Tetragonal SiSnO4 from first principles

SiSnO4 was derived from HfSnO4 (P-4m2; itself made from HfO2 by substitution) by replacing Hf by Si.

VASP relaxed the cell in PBEsol, with PBE PAW potentials (O, Si, Sn_d), a 520 eV cutoff, Gaussian smearing of 0.02 eV. That geometry also served for G0W0@PBE (ABINIT) and MS2 (GPAW).

Computing times, on virtual CPUs of a shared server
Method | k-points | One run
PBEsol (VASP) | 7×7×5 | not given
MS2 (GPAW) | 7×7×5 | 2.1 min on 2 CPUs
HSE06@PBE (GPAW) | 4×4×3 | 76 s on 2 CPUs
G0W0@PBE (ABINIT) | 3×3×2 | not given
One run is the wall time to compute the 6-atom cell from scratch, at fixed geometry with those k-points, plus any analysis of its bands, orbitals and charges, which differs between methods.

The cell's proportions changed by 28% as it relaxed. A machine-learned potential finds that this structure, once disturbed, distorts and gains at least 245 meV per atom. Relaxed with PBEsol (GPAW) in place of PBEsol (VASP), this cell has proportions that differ by 2%, so its geometry is uncertain. The G0W0@PBE k-mesh misses a band edge, which was reached by a step of 0.21 eV along the PBEsol bands.

The crystal is tetragonal, P-4m2 (No. 115), with a = 3.219 Å, c = 6.122 Å. Its sites are O 2g (1/2, 0, 0.390), 2g (0, 1/2, 0.176); Sn 1a (0, 0, 0); Si 1c (1/2, 1/2, 1/2). Si has 4 O at 1.74 Å; Sn has 4 O at 1.94 Å.

Property | Method and value
Band gap (eV) | PBEsol gives 1.32, G0W0@PBE gives 2.92, MS2 gives 1.70
Formation energy (eV/atom) | PBEsol gives −1.848
Volume per atom (Å³) | PBEsol gives 10.57
Mean static permittivity | PBEsol gives 31.7
Harmonic-mean electron mass (m_e) | PBEsol gives 0.228, MS2 gives 0.244
Harmonic-mean hole mass (m_e) | PBEsol gives 1.49, MS2 gives 1.52

In PBEsol the gap is indirect; the valence edge is mainly O p; the conduction edge is mainly O s and Sn s. In GPAW, PBEsol gives a band gap of 1.47 eV. Local-orbital PBE in the program CP2K has no result, as it relaxes the crystal to another structure. The machine-learned potential MACE-MPA-0 has no result, as it relaxes the crystal to another structure.

At 0 K, PBEsol finds it unstable against strain.